Relaxed structures: C10H14N4NiO10

Hydrostatic pressure was applied to C10H14N4NiO10. The atoms and the lattice relaxed at each pressure.

C10H14N4NiO10 (P-1), spin-polarized, relaxed in rVV10:
{"group": "P-1", "cell": {"a": 6.503, "b": 7.461, "c": 8.399, "alpha": 65.0, "beta": 82.51, "gamma": 86.78}, "sites": [["C", "2i", 0.0892, 0.718, 0.6278], ["C", "2i", 0.0906, 0.3292, 0.4248], ["C", "2i", 0.1816, 0.9209, 0.3217], ["C", "2i", 0.2278, 0.8459, 0.4975], ["C", "2i", 0.3257, 0.0637, 0.1719], ["H", "2i", 0.1119, 0.6557, 0.7671], ["H", "2i", 0.1704, 0.6451, 0.0916], ["H", "2i", 0.3027, 0.7966, 0.9174], ["H", "2i", 0.3488, 0.3548, 0.6474], ["H", "2i", 0.3599, 0.4954, 0.3283], ["H", "2i", 0.3699, 0.8891, 0.5275], ["H", "2i", 0.4022, 0.3019, 0.8361], ["N", "2i", 0.0095, 0.8695, 0.279], ["N", "2i", 0.129, 0.2555, 0.5946], ["Ni", "1a", 0, 0, 0], ["O", "2i", 0.1568, 0.7576, 0.9769], ["O", "2i", 0.224, 0.4546, 0.2985], ["O", "2i", 0.2758, 0.116, 0.0151], ["O", "2i", 0.4403, 0.3977, 0.7108], ["O", "2i", 0.4814, 0.1215, 0.2109]]}

C10H14N4NiO10 (P-1), at 2 GPa, spin-polarized, relaxed in rVV10:
{"group": "P-1", "cell": {"a": 6.507, "b": 6.651, "c": 8.372, "alpha": 113.2, "beta": 93.43, "gamma": 91.89}, "sites": [["C", "2i", 0.0792, 0.2499, 0.5632], ["C", "2i", 0.1112, 0.6597, 0.3861], ["C", "2i", 0.1979, 0.7588, 0.6887], ["C", "2i", 0.252, 0.6645, 0.5156], ["C", "2i", 0.3403, 0.7589, 0.8366], ["H", "2i", 0.1389, 0.5883, 0.2486], ["H", "2i", 0.1629, 0.2964, 0.9008], ["H", "2i", 0.2921, 0.3042, 0.0718], ["H", "2i", 0.3506, 0.0061, 0.35], ["H", "2i", 0.3573, 0.1828, 0.6645], ["H", "2i", 0.4019, 0.5987, 0.4861], ["H", "2i", 0.4126, 0.858, 0.1668], ["N", "2i", 0.0184, 0.8513, 0.7297], ["N", "2i", 0.1229, 0.1528, 0.3958], ["Ni", "1a", 0, 0, 0], ["O", "2i", 0.1478, 0.2922, 0.0159], ["O", "2i", 0.2177, 0.2612, 0.6894], ["O", "2i", 0.2804, 0.8581, 0.9904], ["O", "2i", 0.4536, 0.898, 0.293], ["O", "2i", 0.4966, 0.3388, 0.2003]]}

C10H14N4NiO10 (P-1), at 6 GPa, spin-polarized, relaxed in rVV10:
{"group": "P-1", "cell": {"a": 6.179, "b": 6.378, "c": 8.254, "alpha": 92.3, "beta": 111.97, "gamma": 92.54}, "sites": [["C", "2i", 0.2405, 0.7943, 0.3089], ["C", "2i", 0.2459, 0.6512, 0.1632], ["C", "2i", 0.25, 0.0778, 0.5582], ["C", "2i", 0.3293, 0.7362, 0.4826], ["C", "2i", 0.3351, 0.8805, 0.6107], ["H", "2i", 0.0122, 0.3474, 0.344], ["H", "2i", 0.1494, 0.5847, 0.8388], ["H", "2i", 0.1811, 0.3666, 0.6641], ["H", "2i", 0.3183, 0.1625, 0.8955], ["H", "2i", 0.323, 0.2916, 0.0681], ["H", "2i", 0.3909, 0.5811, 0.514], ["H", "2i", 0.4028, 0.8514, 0.7488], ["N", "2i", 0.1505, 0.98, 0.2658], ["N", "2i", 0.1551, 0.1244, 0.3898], ["Ni", "1a", 0, 0, 0], ["O", "2i", 0.1042, 0.5457, 0.7107], ["O", "2i", 0.1473, 0.7146, 0.0083], ["O", "2i", 0.263, 0.2183, 0.6831], ["O", "2i", 0.3144, 0.1457, 0.0126], ["O", "2i", 0.348, 0.4846, 0.2012]]}
